Relaxed structures: Ru2PtNiAl4

Films of Ru2PtNiAl4 with (110) faces were cut to different thicknesses. Each has the bulk's composition, and bare surfaces. The in-plane lattice was held at the bulk's, and all atoms relaxed.

The (110) surface of Ru2PtNiAl4 (P4/mmm), 4.3 Å film, relaxed in r2SCAN:
16
Lattice="11.5904 0 0 0 4.2589 0 0 0 15.1275" pbc="T T F"
Ru 2.837 0 6.498
Pt 5.795 0 6.468
Ru 8.753 0 6.498
Al 4.287 2.129 6.54
Al 7.303 2.129 6.54
Ni 0 0 6.62
Al 1.435 2.129 6.551
Al 10.155 2.129 6.551
Ni 0 2.129 8.508
Al 1.435 0 8.577
Al 4.287 0 8.588
Al 7.303 0 8.588
Al 10.155 0 8.577
Ru 2.837 2.129 8.629
Ru 8.753 2.129 8.629
Pt 5.795 2.129 8.659

The (110) surface of Ru2PtNiAl4 (P4/mmm), 4.3 Å film, relaxed in PBEsol:
16
Lattice="11.5668 0 0 0 4.2518 0 0 0 15.1275" pbc="T T F"
Ru 2.835 0 6.521
Pt 5.783 0 6.493
Ru 8.732 0 6.521
Al 1.433 2.126 6.516
Al 4.276 2.126 6.499
Al 7.291 2.126 6.499
Al 10.134 2.126 6.516
Ni 0 0 6.64
Ni 0 2.126 8.488
Al 1.433 0 8.612
Al 4.276 0 8.628
Al 7.291 0 8.628
Al 10.134 0 8.612
Ru 2.835 2.126 8.607
Pt 5.783 2.126 8.634
Ru 8.732 2.126 8.607

The (110) surface of Ru2PtNiAl4 (P4/mmm), 4.3 Å film, relaxed in r2SCAN+rVV10:
16
Lattice="11.5656 0 0 0 4.2493 0 0 0 15.1275" pbc="T T F"
Ru 2.831 0 6.505
Pt 5.783 0 6.483
Ru 8.734 0 6.505
Al 1.43 2.125 6.54
Al 4.276 2.125 6.526
Al 7.289 2.125 6.526
Al 10.136 2.125 6.54
Ni 0 0 6.628
Ni 0 2.125 8.499
Al 1.43 0 8.588
Al 4.276 0 8.602
Al 7.289 0 8.602
Al 10.136 0 8.588
Ru 2.831 2.125 8.623
Pt 5.783 2.125 8.644
Ru 8.734 2.125 8.623

The (110) surface of Ru2PtNiAl4 (P4/mmm), 6.4 Å film, relaxed in r2SCAN:
24
Lattice="11.5904 0 0 0 4.2589 0 0 0 17.2551" pbc="T T F"
Al 4.276 2.129 6.446
Al 7.314 2.129 6.446
Ru 2.823 0 6.529
Ru 8.767 0 6.529
Al 1.405 2.129 6.536
Al 10.185 2.129 6.536
Pt 5.795 0 6.575
Ni 0 0 6.689
Al 1.442 0 8.628
Al 4.231 0 8.628
Al 7.36 0 8.628
Al 10.148 0 8.628
Ni 0 2.129 8.628
Ru 2.845 2.129 8.628
Pt 5.795 2.129 8.628
Ru 8.745 2.129 8.628
Ni 0 0 10.566
Ru 2.823 0 10.727
Pt 5.795 0 10.68
Ru 8.767 0 10.727
Al 1.405 2.129 10.719
Al 10.185 2.129 10.719
Al 4.276 2.129 10.809
Al 7.314 2.129 10.809

The (110) surface of Ru2PtNiAl4 (P4/mmm), 6.4 Å film, relaxed in PBEsol:
24
Lattice="11.5668 0 0 0 4.2518 0 0 0 17.2551" pbc="T T F"
Al 4.268 2.126 6.438
Al 7.299 2.126 6.438
Ru 2.82 0 6.54
Ru 8.747 0 6.54
Al 1.405 2.126 6.529
Al 10.162 2.126 6.529
Pt 5.783 0 6.579
Ni 0 0 6.685
Al 1.433 0 8.628
Al 4.23 0 8.628
Al 7.337 0 8.628
Al 10.134 0 8.628
Ni 0 2.126 8.628
Ru 2.84 2.126 8.628
Pt 5.783 2.126 8.628
Ru 8.727 2.126 8.628
Ni 0 0 10.57
Ru 2.82 0 10.715
Pt 5.783 0 10.676
Ru 8.747 0 10.715
Al 1.405 2.126 10.726
Al 10.162 2.126 10.726
Al 4.268 2.126 10.817
Al 7.299 2.126 10.817

The (110) surface of Ru2PtNiAl4 (P4/mmm), 6.4 Å film, relaxed in r2SCAN+rVV10:
24
Lattice="11.5656 0 0 0 4.2493 0 0 0 17.2551" pbc="T T F"
Al 4.269 2.125 6.443
Al 7.297 2.125 6.443
Ru 2.818 0 6.531
Ru 8.748 0 6.531
Al 1.401 2.125 6.535
Al 10.165 2.125 6.535
Pt 5.783 0 6.582
Ni 0 0 6.692
Al 1.438 0 8.628
Al 4.222 0 8.628
Al 7.344 0 8.628
Al 10.128 0 8.628
Ni 0 2.125 8.628
Ru 2.839 2.125 8.628
Pt 5.783 2.125 8.628
Ru 8.726 2.125 8.628
Ni 0 0 10.563
Ru 2.818 0 10.724
Pt 5.783 0 10.673
Ru 8.748 0 10.724
Al 1.401 2.125 10.72
Al 10.165 2.125 10.72
Al 4.269 2.125 10.812
Al 7.297 2.125 10.812

The (110) surface of Ru2PtNiAl4 (P4/mmm), 8.5 Å film, relaxed in r2SCAN:
32
Lattice="11.5904 0 0 0 4.2589 0 0 0 19.3826" pbc="T T F"
Ru 2.809 0 6.498
Pt 5.795 0 6.546
Ru 8.781 0 6.498
Al 4.279 2.129 6.456
Al 7.311 2.129 6.456
Al 1.395 2.129 6.566
Al 10.195 2.129 6.566
Ni 0 0 6.67
Al 1.438 0 8.606
Al 4.221 0 8.556
Al 7.37 0 8.556
Al 10.152 0 8.606
Ni 0 2.129 8.731
Ru 2.84 2.129 8.656
Pt 5.795 2.129 8.71
Ru 8.75 2.129 8.656
Ni 0 0 10.651
Ru 2.84 0 10.726
Pt 5.795 0 10.673
Ru 8.75 0 10.726
Al 1.438 2.129 10.776
Al 4.221 2.129 10.827
Al 7.37 2.129 10.827
Al 10.152 2.129 10.776
Ni 0 2.129 12.712
Al 1.395 0 12.817
Al 10.195 0 12.817
Pt 5.795 2.129 12.837
Al 4.279 0 12.926
Al 7.311 0 12.926
Ru 2.809 2.129 12.885
Ru 8.781 2.129 12.885

The (110) surface of Ru2PtNiAl4 (P4/mmm), 8.5 Å film, relaxed in PBEsol:
32
Lattice="11.5668 0 0 0 4.2518 0 0 0 19.3826" pbc="T T F"
Al 4.268 2.126 6.441
Al 7.299 2.126 6.441
Ru 2.806 0 6.515
Ru 8.761 0 6.515
Pt 5.783 0 6.562
Al 1.394 2.126 6.551
Al 10.173 2.126 6.551
Ni 0 0 6.672
Al 1.429 0 8.616
Al 4.215 0 8.571
Al 7.352 0 8.571
Al 10.137 0 8.616
Ni 0 2.126 8.724
Ru 2.834 2.126 8.656
Pt 5.783 2.126 8.704
Ru 8.733 2.126 8.656
Ni 0 0 10.658
Ru 2.834 0 10.727
Pt 5.783 0 10.678
Ru 8.733 0 10.727
Al 1.429 2.126 10.766
Al 4.215 2.126 10.812
Al 7.352 2.126 10.812
Al 10.137 2.126 10.766
Ni 0 2.126 12.71
Al 1.394 0 12.832
Al 10.173 0 12.832
Pt 5.783 2.126 12.82
Al 4.268 0 12.941
Al 7.299 0 12.941
Ru 2.806 2.126 12.867
Ru 8.761 2.126 12.867

The (110) surface of Ru2PtNiAl4 (P4/mmm), 8.5 Å film, relaxed in r2SCAN+rVV10:
32
Lattice="11.5656 0 0 0 4.2493 0 0 0 19.3826" pbc="T T F"
Ru 2.804 0 6.504
Ru 8.762 0 6.504
Al 4.271 2.125 6.454
Al 7.295 2.125 6.454
Pt 5.783 0 6.559
Al 1.391 2.125 6.564
Al 10.174 2.125 6.564
Ni 0 0 6.677
Al 1.433 0 8.611
Al 4.211 0 8.562
Al 7.354 0 8.562
Al 10.132 0 8.611
Ni 0 2.125 8.73
Ru 2.834 2.125 8.656
Pt 5.783 2.125 8.71
Ru 8.732 2.125 8.656
Ni 0 0 10.653
Ru 2.834 0 10.726
Pt 5.783 0 10.672
Ru 8.732 0 10.726
Al 1.433 2.125 10.772
Al 4.211 2.125 10.82
Al 7.354 2.125 10.82
Al 10.132 2.125 10.772
Ni 0 2.125 12.706
Al 1.391 0 12.819
Al 10.174 0 12.819
Pt 5.783 2.125 12.824
Al 4.271 0 12.928
Al 7.295 0 12.928
Ru 2.804 2.125 12.879
Ru 8.762 2.125 12.879

The (110) surface of Ru2PtNiAl4 (P4/mmm), 10.6 Å film, relaxed in r2SCAN:
40
Lattice="11.5904 0 0 0 4.2589 0 0 0 21.5101" pbc="T T F"
Ru 2.809 0 6.5
Ru 8.782 0 6.5
Al 1.391 2.129 6.546
Al 4.279 2.129 6.452
Al 7.311 2.129 6.452
Al 10.199 2.129 6.546
Pt 5.795 0 6.574
Ni 0 0 6.674
Al 1.426 0 8.625
Al 4.214 0 8.577
Al 7.377 0 8.577
Al 10.164 0 8.625
Ru 2.827 2.129 8.633
Ru 8.764 2.129 8.633
Ni 0 2.129 8.709
Pt 5.795 2.129 8.717
Ni 0 0 10.755
Ru 2.827 0 10.755
Pt 5.795 0 10.755
Ru 8.764 0 10.755
Al 1.425 2.129 10.755
Al 4.187 2.129 10.755
Al 7.403 2.129 10.755
Al 10.165 2.129 10.755
Ni 0 2.129 12.801
Pt 5.795 2.129 12.793
Al 1.426 0 12.885
Al 4.214 0 12.933
Al 7.377 0 12.933
Al 10.164 0 12.885
Ru 2.827 2.129 12.877
Ru 8.764 2.129 12.877
Ni 0 0 14.836
Pt 5.795 0 14.937
Ru 2.809 0 15.01
Ru 8.782 0 15.01
Al 1.391 2.129 14.964
Al 10.199 2.129 14.964
Al 4.279 2.129 15.058
Al 7.311 2.129 15.058

The (110) surface of Ru2PtNiAl4 (P4/mmm), 10.6 Å film, relaxed in PBEsol:
40
Lattice="11.5668 0 0 0 4.2518 0 0 0 21.5101" pbc="T T F"
Al 4.268 2.126 6.441
Al 7.299 2.126 6.441
Ru 2.805 0 6.52
Ru 8.762 0 6.52
Al 1.391 2.126 6.535
Al 10.176 2.126 6.535
Pt 5.783 0 6.587
Ni 0 0 6.675
Al 1.417 0 8.633
Al 4.208 0 8.589
Al 7.358 0 8.589
Al 10.15 0 8.633
Ru 2.82 2.126 8.638
Ru 8.747 2.126 8.638
Ni 0 2.126 8.707
Pt 5.783 2.126 8.715
Ni 0 0 10.755
Ru 2.821 0 10.755
Pt 5.783 0 10.755
Ru 8.746 0 10.755
Al 1.418 2.126 10.755
Al 4.183 2.126 10.755
Al 7.384 2.126 10.755
Al 10.149 2.126 10.755
Ni 0 2.126 12.803
Pt 5.783 2.126 12.795
Al 1.417 0 12.877
Al 4.208 0 12.921
Al 7.358 0 12.921
Al 10.15 0 12.877
Ru 2.82 2.126 12.872
Ru 8.747 2.126 12.872
Ni 0 0 14.835
Pt 5.783 0 14.923
Ru 2.805 0 14.99
Ru 8.762 0 14.99
Al 1.391 2.126 14.975
Al 10.176 2.126 14.975
Al 4.268 2.126 15.069
Al 7.299 2.126 15.069

The (110) surface of Ru2PtNiAl4 (P4/mmm), 10.6 Å film, relaxed in r2SCAN+rVV10:
40
Lattice="11.5656 0 0 0 4.2493 0 0 0 21.5101" pbc="T T F"
Ru 2.803 0 6.507
Ru 8.762 0 6.507
Al 1.388 2.125 6.547
Al 4.271 2.125 6.453
Al 7.294 2.125 6.453
Al 10.178 2.125 6.547
Pt 5.783 0 6.587
Ni 0 0 6.682
Al 1.422 0 8.63
Al 4.204 0 8.584
Al 7.361 0 8.584
Al 10.144 0 8.63
Ru 2.821 2.125 8.636
Ru 8.745 2.125 8.636
Ni 0 2.125 8.711
Pt 5.783 2.125 8.721
Ni 0 0 10.755
Ru 2.821 0 10.755
Pt 5.783 0 10.755
Ru 8.745 0 10.755
Al 1.421 2.125 10.755
Al 4.179 2.125 10.755
Al 7.387 2.125 10.755
Al 10.145 2.125 10.755
Ni 0 2.125 12.799
Pt 5.783 2.125 12.789
Al 1.422 0 12.88
Al 4.204 0 12.926
Al 7.361 0 12.926
Al 10.144 0 12.88
Ru 2.821 2.125 12.874
Ru 8.745 2.125 12.874
Ni 0 0 14.828
Pt 5.783 0 14.923
Ru 2.803 0 15.003
Ru 8.762 0 15.003
Al 1.388 2.125 14.963
Al 10.178 2.125 14.963
Al 4.271 2.125 15.057
Al 7.294 2.125 15.057
